Cu3S2Se (P-6m2)

The starting structure is that of CuS (P6_3/mmc), with 1/3 of the S replaced by Se in one ordered arrangement.

The geometry is from PBEsol (VASP, 500 eV cutoff) under symmetry constraints. Values from the machine-learned potential SevenNet-l3i5 follow a separate relaxation.

Computing times, on virtual CPUs of a shared server
Method | k-points | One run
PBEsol (VASP) | 9×9×2 | 3.5 min on 2 CPUs
SevenNet-l3i5 | n/a | under 1 s on 1 CPU
One run is the wall time to compute the 12-atom cell from scratch, at fixed geometry with those k-points, plus any analysis of its bands, orbitals and charges, which differs between methods.

A machine-learned potential finds that this structure, once disturbed, distorts and gains at least 5 meV per atom. The formation energy's elemental references include the S8 molecule. The density of states is a broadened average over interpolated bands, and can be 20% or more from the value at the Fermi level itself.

The crystal is hexagonal, P-6m2 (No. 187), with a = 3.801 Å, c = 16.591 Å. Its sites are S 2g (0, 0, 0.1784), 1f (2/3, 1/3, 1/2), 1c (1/3, 2/3, 0); Cu 2h (1/3, 2/3, 0.1395), 2i (2/3, 1/3, 0.3633), 1e (2/3, 1/3, 0), 1d (1/3, 2/3, 1/2); Se 2g (0, 0, 0.3142).

Property | PBEsol | SevenNet-l3i5
Formation energy (eV/atom) | −0.197 | −0.175
Volume per atom (Å³) | 17.30 | 18.09
Density of states within 0.4 eV of E_F (states/eV per atom) | 0.31 | n/a

It has no band gap in PBEsol, and the states at the Fermi level are mainly Cu d and S p.

At 0 K, SevenNet-l3i5 finds it unstable, with imaginary vibration at the zone centre (down to 33i cm⁻¹).